Relaxed structures: CoAgTe4

Hydrostatic pressure was applied to CoAgTe4. The atoms and the lattice relaxed at each pressure.

CoAgTe4 (P2/m), relaxed in BLYP (VASP):
{"group": "P2/m", "cell": {"a": 5.547, "b": 4.112, "c": 7.825, "beta": 90.13}, "sites": [["Ag", "1a", 0, 0, 0], ["Co", "1f", 0, 0.5, 0.5], ["Te", "2m", 0.2749, 0, 0.604], ["Te", "2n", 0.2011, 0.5, 0.1987]]}

CoAgTe4 (P2/m), relaxed in BEEF-vdW (VASP):
{"group": "P2/m", "cell": {"a": 5.311, "b": 3.983, "c": 7.55, "beta": 92.73}, "sites": [["Ag", "1a", 0, 0, 0], ["Co", "1f", 0, 0.5, 0.5], ["Te", "2m", 0.2671, 0, 0.3847], ["Te", "2n", 0.2418, 0.5, 0.8026]]}

CoAgTe4 (P2/m), relaxed in HISS (our DFT code):
{"group": "P2/m", "cell": {"a": 5.256, "b": 3.959, "c": 7.431, "beta": 91.07}, "sites": [["Ag", "1a", 0, 0, 0], ["Co", "1f", 0, 0.5, 0.5], ["Te", "2m", 0.2778, 0, 0.3914], ["Te", "2n", 0.2198, 0.5, 0.8093]]}

CoAgTe4 (P2/m), relaxed in LDA (CP2K):
{"group": "P2/m", "cell": {"a": 5.171, "b": 3.89, "c": 7.164, "beta": 92.61}, "sites": [["Ag", "1a", 0, 0, 0], ["Co", "1f", 0, 0.5, 0.5], ["Te", "2m", 0.2629, 0, 0.3732], ["Te", "2n", 0.2574, 0.5, 0.807]]}

CoAgTe4 (P2/m), at 0.5 GPa, relaxed in r2SCAN (our DFT code):
{"group": "P2/m", "cell": {"a": 5.248, "b": 3.966, "c": 7.367, "beta": 91.93}, "sites": [["Ag", "1a", 0, 0, 0], ["Co", "1f", 0, 0.5, 0.5], ["Te", "2m", 0.2701, 0, 0.3853], ["Te", "2n", 0.2347, 0.5, 0.8085]]}

CoAgTe4 (P2/m), at 0.5 GPa, relaxed in PBEsol (our DFT code):
{"group": "P2/m", "cell": {"a": 5.111, "b": 3.877, "c": 7.182, "beta": 92.55}, "sites": [["Ag", "1a", 0, 0, 0], ["Co", "1f", 0, 0.5, 0.5], ["Te", "2m", 0.2633, 0, 0.3734], ["Te", "2n", 0.2602, 0.5, 0.8044]]}

CoAgTe4 (P2/m), at 0.5 GPa, relaxed in BLYP (VASP):
{"group": "P2/m", "cell": {"a": 5.489, "b": 4.099, "c": 7.74, "beta": 90.37}, "sites": [["Ag", "1a", 0, 0, 0], ["Co", "1f", 0, 0.5, 0.5], ["Te", "2m", 0.2741, 0, 0.3929], ["Te", "2n", 0.2101, 0.5, 0.8029]]}

CoAgTe4 (P2/m), at 0.5 GPa, relaxed in BEEF-vdW (VASP):
{"group": "P2/m", "cell": {"a": 5.288, "b": 3.962, "c": 7.512, "beta": 93.1}, "sites": [["Ag", "1a", 0, 0, 0], ["Co", "1f", 0, 0.5, 0.5], ["Te", "2m", 0.2662, 0, 0.3831], ["Te", "2n", 0.2469, 0.5, 0.8031]]}

CoAgTe4 (P2/m), at 0.5 GPa, relaxed in HSE06 (our DFT code):
{"group": "P2/m", "cell": {"a": 5.215, "b": 3.961, "c": 7.392, "beta": 90.94}, "sites": [["Ag", "1a", 0, 0, 0], ["Co", "1f", 0, 0.5, 0.5], ["Te", "2m", 0.2758, 0, 0.3879], ["Te", "2n", 0.2274, 0.5, 0.8075]]}

CoAgTe4 (P2/m), at 0.5 GPa, relaxed in HISS (our DFT code):
{"group": "P2/m", "cell": {"a": 5.226, "b": 3.952, "c": 7.389, "beta": 91.21}, "sites": [["Ag", "1a", 0, 0, 0], ["Co", "1f", 0, 0.5, 0.5], ["Te", "2m", 0.2772, 0, 0.3901], ["Te", "2n", 0.2242, 0.5, 0.8099]]}

CoAgTe4 (P2/m), at 0.5 GPa, relaxed in LDA (CP2K):
{"group": "P2/m", "cell": {"a": 5.154, "b": 3.88, "c": 7.14, "beta": 92.67}, "sites": [["Ag", "1a", 0, 0, 0], ["Co", "1f", 0, 0.5, 0.5], ["Te", "2m", 0.2626, 0, 0.372], ["Te", "2n", 0.2601, 0.5, 0.8071]]}

CoAgTe4 (P2/m), at 1 GPa, relaxed in r2SCAN (our DFT code):
{"group": "P2/m", "cell": {"a": 5.219, "b": 3.954, "c": 7.331, "beta": 92.1}, "sites": [["Ag", "1a", 0, 0, 0], ["Co", "1f", 0, 0.5, 0.5], ["Te", "2m", 0.2696, 0, 0.3837], ["Te", "2n", 0.2395, 0.5, 0.8088]]}

CoAgTe4 (P2/m), at 1 GPa, relaxed in PBEsol (our DFT code):
{"group": "P2/m", "cell": {"a": 5.093, "b": 3.869, "c": 7.157, "beta": 92.61}, "sites": [["Ag", "1a", 0, 0, 0], ["Co", "1f", 0, 0.5, 0.5], ["Te", "2m", 0.263, 0, 0.3723], ["Te", "2n", 0.2628, 0.5, 0.8046]]}

CoAgTe4 (P2/m), at 1 GPa, relaxed in BLYP (VASP):
{"group": "P2/m", "cell": {"a": 5.44, "b": 4.085, "c": 7.67, "beta": 90.74}, "sites": [["Ag", "1a", 0, 0, 0], ["Co", "1f", 0, 0.5, 0.5], ["Te", "2m", 0.2733, 0, 0.3903], ["Te", "2n", 0.2178, 0.5, 0.804]]}

CoAgTe4 (P2/m), at 1 GPa, relaxed in BEEF-vdW (VASP):
{"group": "P2/m", "cell": {"a": 5.264, "b": 3.946, "c": 7.478, "beta": 93.28}, "sites": [["Ag", "1a", 0, 0, 0], ["Co", "1f", 0, 0.5, 0.5], ["Te", "2m", 0.2657, 0, 0.3818], ["Te", "2n", 0.2509, 0.5, 0.8034]]}

CoAgTe4 (P2/m), at 1 GPa, relaxed in HSE06 (our DFT code):
{"group": "P2/m", "cell": {"a": 5.187, "b": 3.953, "c": 7.353, "beta": 91.11}, "sites": [["Ag", "1a", 0, 0, 0], ["Co", "1f", 0, 0.5, 0.5], ["Te", "2m", 0.2753, 0, 0.3866], ["Te", "2n", 0.2313, 0.5, 0.8081]]}

CoAgTe4 (P2/m), at 1 GPa, relaxed in HISS (our DFT code):
{"group": "P2/m", "cell": {"a": 5.198, "b": 3.945, "c": 7.353, "beta": 91.27}, "sites": [["Ag", "1a", 0, 0, 0], ["Co", "1f", 0, 0.5, 0.5], ["Te", "2m", 0.277, 0, 0.3889], ["Te", "2n", 0.2276, 0.5, 0.8103]]}

CoAgTe4 (P2/m), at 1 GPa, relaxed in LDA (CP2K):
{"group": "P2/m", "cell": {"a": 5.138, "b": 3.871, "c": 7.118, "beta": 92.69}, "sites": [["Ag", "1a", 0, 0, 0], ["Co", "1f", 0, 0.5, 0.5], ["Te", "2m", 0.2625, 0, 0.371], ["Te", "2n", 0.2625, 0.5, 0.8072]]}

CoAgTe4 (P2/m), at 1.5 GPa, relaxed in r2SCAN (our DFT code):
{"group": "P2/m", "cell": {"a": 5.194, "b": 3.941, "c": 7.299, "beta": 92.26}, "sites": [["Ag", "1a", 0, 0, 0], ["Co", "1f", 0, 0.5, 0.5], ["Te", "2m", 0.2691, 0, 0.3822], ["Te", "2n", 0.2438, 0.5, 0.809]]}

CoAgTe4 (P2/m), at 1.5 GPa, relaxed in PBEsol (our DFT code):
{"group": "P2/m", "cell": {"a": 5.079, "b": 3.86, "c": 7.135, "beta": 92.7}, "sites": [["Ag", "1a", 0, 0, 0], ["Co", "1f", 0, 0.5, 0.5], ["Te", "2m", 0.2626, 0, 0.3713], ["Te", "2n", 0.2653, 0.5, 0.8049]]}

CoAgTe4 (P2/m), at 1.5 GPa, relaxed in BLYP (VASP):
{"group": "P2/m", "cell": {"a": 5.397, "b": 4.072, "c": 7.611, "beta": 91.06}, "sites": [["Ag", "1a", 0, 0, 0], ["Co", "1f", 0, 0.5, 0.5], ["Te", "2m", 0.2726, 0, 0.388], ["Te", "2n", 0.2246, 0.5, 0.805]]}

CoAgTe4 (P2/m), at 1.5 GPa, relaxed in BEEF-vdW (VASP):
{"group": "P2/m", "cell": {"a": 5.245, "b": 3.93, "c": 7.447, "beta": 93.5}, "sites": [["Ag", "1a", 0, 0, 0], ["Co", "1f", 0, 0.5, 0.5], ["Te", "2m", 0.2651, 0, 0.3805], ["Te", "2n", 0.2546, 0.5, 0.8038]]}

CoAgTe4 (P2/m), at 1.5 GPa, relaxed in HSE06 (our DFT code):
{"group": "P2/m", "cell": {"a": 5.161, "b": 3.945, "c": 7.317, "beta": 91.25}, "sites": [["Ag", "1a", 0, 0, 0], ["Co", "1f", 0, 0.5, 0.5], ["Te", "2m", 0.2747, 0, 0.3854], ["Te", "2n", 0.2349, 0.5, 0.8087]]}

CoAgTe4 (P2/m), at 1.5 GPa, relaxed in HISS (our DFT code):
{"group": "P2/m", "cell": {"a": 5.174, "b": 3.938, "c": 7.32, "beta": 91.37}, "sites": [["Ag", "1a", 0, 0, 0], ["Co", "1f", 0, 0.5, 0.5], ["Te", "2m", 0.2767, 0, 0.3878], ["Te", "2n", 0.2308, 0.5, 0.8108]]}

CoAgTe4 (P2/m), at 1.5 GPa, relaxed in LDA (CP2K):
{"group": "P2/m", "cell": {"a": 5.123, "b": 3.862, "c": 7.097, "beta": 92.73}, "sites": [["Ag", "1a", 0, 0, 0], ["Co", "1f", 0, 0.5, 0.5], ["Te", "2m", 0.2624, 0, 0.3701], ["Te", "2n", 0.2647, 0.5, 0.8073]]}
